Relaxed structures: In2Si2O7

In In2Si2O7, a fraction x of the Si atoms was replaced by Ge. Every composition used one cell of 22 atoms with 4 of these sites, and the atoms and the lattice relaxed.

In4Si3GeO14 (R-3m), relaxed in r2SCAN:
{"group": "R-3m", "cell": {"a": 6.666, "c": 16.776}, "sites": [["Ge", "3b", 0, 0, 0.5], ["In", "3a", 0, 0, 0], ["In", "9d", 0, 0.5, 0.5], ["O", "6c", 0, 0, 0.1225], ["O", "18h", 0.054, 0.527, 0.1072], ["O", "18h", 0.0731, 0.5366, 0.3519], ["Si", "9e", 0, 0.5, 0]]}

In4Si3GeO14 (R-3m), relaxed in r2SCAN+D3(BJ)-ATM:
{"group": "R-3m", "cell": {"a": 6.657, "c": 16.73}, "sites": [["Ge", "3b", 0, 0, 0.5], ["In", "3a", 0, 0, 0], ["In", "9d", 0, 0.5, 0.5], ["O", "6c", 0, 0, 0.1226], ["O", "18h", 0.0542, 0.5271, 0.1072], ["O", "18h", 0.073, 0.5365, 0.352], ["Si", "9e", 0, 0.5, 0]]}

In2SiGeO7 (Imma), relaxed in r2SCAN:
{"group": "Imma", "cell": {"a": 6.69, "b": 6.857, "c": 9.607}, "sites": [["Ge", "4a", 0, 0, 0], ["In", "4b", 0, 0, 0.5], ["In", "4c", 0.25, 0.25, 0.25], ["O", "4e", 0, 0.25, 0.086], ["O", "4e", 0, 0.25, 0.3784], ["O", "4e", 0, 0.25, 0.6905], ["O", "16j", 0.2085, 0.0576, 0.875], ["Si", "4d", 0.25, 0.25, 0.75]]}

In2SiGeO7 (Imma), relaxed in PBEsol:
{"group": "Imma", "cell": {"a": 6.699, "b": 6.874, "c": 9.63}, "sites": [["Ge", "4a", 0, 0, 0], ["In", "4b", 0, 0, 0.5], ["In", "4c", 0.25, 0.25, 0.25], ["O", "4e", 0, 0.25, 0.0871], ["O", "4e", 0, 0.25, 0.3786], ["O", "4e", 0, 0.25, 0.691], ["O", "16j", 0.2097, 0.0572, 0.875], ["Si", "4d", 0.25, 0.25, 0.75]]}

In2SiGeO7 (Imma), relaxed in r2SCAN+D3(BJ)-ATM:
{"group": "Imma", "cell": {"a": 6.683, "b": 6.841, "c": 9.59}, "sites": [["Ge", "4a", 0, 0, 0], ["In", "4b", 0, 0, 0.5], ["In", "4c", 0.25, 0.25, 0.25], ["O", "4e", 0, 0.25, 0.086], ["O", "4e", 0, 0.25, 0.3783], ["O", "4e", 0, 0.25, 0.6902], ["O", "16j", 0.2085, 0.0575, 0.8749], ["Si", "4d", 0.25, 0.25, 0.75]]}

In4SiGe3O14 (R-3m), relaxed in r2SCAN:
{"group": "R-3m", "cell": {"a": 6.859, "c": 16.606}, "sites": [["Ge", "9d", 0, 0.5, 0.5], ["In", "3b", 0, 0, 0.5], ["In", "9e", 0, 0.5, 0], ["O", "6c", 0, 0, 0.3737], ["O", "18h", 0.0611, 0.5305, 0.863], ["O", "18h", 0.0774, 0.5387, 0.6094], ["Si", "3a", 0, 0, 0]]}

In4SiGe3O14 (R-3m), relaxed in PBEsol:
{"group": "R-3m", "cell": {"a": 6.874, "c": 16.645}, "sites": [["Ge", "9d", 0, 0.5, 0.5], ["In", "3b", 0, 0, 0.5], ["In", "9e", 0, 0.5, 0], ["O", "6c", 0, 0, 0.3736], ["O", "18h", 0.0599, 0.5299, 0.8633], ["O", "18h", 0.0769, 0.5384, 0.6097], ["Si", "3a", 0, 0, 0]]}

In4SiGe3O14 (R-3m), relaxed in r2SCAN+D3(BJ)-ATM:
{"group": "R-3m", "cell": {"a": 6.846, "c": 16.584}, "sites": [["Ge", "9d", 0, 0.5, 0.5], ["In", "3b", 0, 0, 0.5], ["In", "9e", 0, 0.5, 0], ["O", "6c", 0, 0, 0.3737], ["O", "18h", 0.061, 0.5305, 0.8629], ["O", "18h", 0.0773, 0.5387, 0.6095], ["Si", "3a", 0, 0, 0]]}

In2Ge2O7 (Fd-3m), relaxed in r2SCAN+D3(BJ)-ATM:
{"group": "Fd-3m", "origin": 2, "cell": {"a": 9.722}, "sites": [["Ge", "16d", 0, 0, 0.5], ["In", "16c", 0, 0, 0], ["O", "8a", 0.125, 0.125, 0.125], ["O", "48f", 0.0787, 0.375, 0.875]]}
